Relaxed structures: LiNbO2

Superlattices of LiNbO2 and LiTaO2 were built with (0001) interfaces. Each has n planes of Nb and then n of Ta, and n was varied. Each stands free: its atoms and lattice relaxed, so the two kinds of layer share one in-plane lattice. The two pure crystals are given unstrained, in the same structure.

LiNbO2 (P63/mmc), relaxed in PBEsol (VASP):
{"group": "P6_3/mmc", "cell": {"a": 2.891, "c": 10.389}, "sites": [["Li", "2a", 0, 0, 0], ["Nb", "2c", "1/3", "2/3", 0.25], ["O", "4f", "1/3", "2/3", 0.6234]]}

LiNbO2 (P63/mmc), relaxed in LDA (GPAW):
{"group": "P6_3/mmc", "cell": {"a": 2.866, "c": 10.277}, "sites": [["Li", "2a", 0, 0, 0], ["Nb", "2c", "1/3", "2/3", 0.25], ["O", "4f", "1/3", "2/3", 0.6238]]}

Li2TaNbO4 (P-6m2), 1 + 1 superlattice, relaxed in PBEsol (VASP):
{"group": "P-6m2", "cell": {"a": 2.889, "c": 10.42}, "sites": [["Li", "2g", 0, 0, 0.2507], ["Nb", "1d", "1/3", "2/3", 0.5], ["O", "2h", "1/3", "2/3", 0.1276], ["O", "2i", "2/3", "1/3", 0.3737], ["Ta", "1e", "2/3", "1/3", 0]]}

Li2TaNbO4 (P-6m2), 1 + 1 superlattice, relaxed in LDA (GPAW):
{"group": "P-6m2", "cell": {"a": 2.865, "c": 10.308}, "sites": [["Li", "2g", 0, 0, 0.2508], ["Nb", "1d", "1/3", "2/3", 0.5], ["O", "2h", "1/3", "2/3", 0.1273], ["O", "2i", "2/3", "1/3", 0.3742], ["Ta", "1e", "2/3", "1/3", 0]]}

Li2TaNbO4 (P-3m1), 2 + 2 superlattice, relaxed in PBEsol (VASP):
{"group": "P-3m1", "cell": {"a": 2.889, "c": 20.84}, "sites": [["Li", "1a", 0, 0, 0], ["Li", "1b", 0, 0, 0.5], ["Li", "2c", 0, 0, 0.2506], ["Nb", "2d", "1/3", "2/3", 0.6247], ["O", "2d", "1/3", "2/3", 0.3122], ["O", "2d", "1/3", "2/3", 0.4385], ["O", "2d", "1/3", "2/3", 0.8109], ["O", "2d", "1/3", "2/3", 0.9385], ["Ta", "2d", "1/3", "2/3", 0.1253]]}

Li2TaNbO4 (P-3m1), 2 + 2 superlattice, relaxed in r2SCAN (VASP):
{"group": "P-3m1", "cell": {"a": 2.898, "c": 20.892}, "sites": [["Li", "1a", 0, 0, 0], ["Li", "1b", 0, 0, 0.5], ["Li", "2c", 0, 0, 0.251], ["Nb", "2d", "1/3", "2/3", 0.6245], ["O", "2d", "1/3", "2/3", 0.3121], ["O", "2d", "1/3", "2/3", 0.4389], ["O", "2d", "1/3", "2/3", 0.8105], ["O", "2d", "1/3", "2/3", 0.9385], ["Ta", "2d", "1/3", "2/3", 0.1255]]}
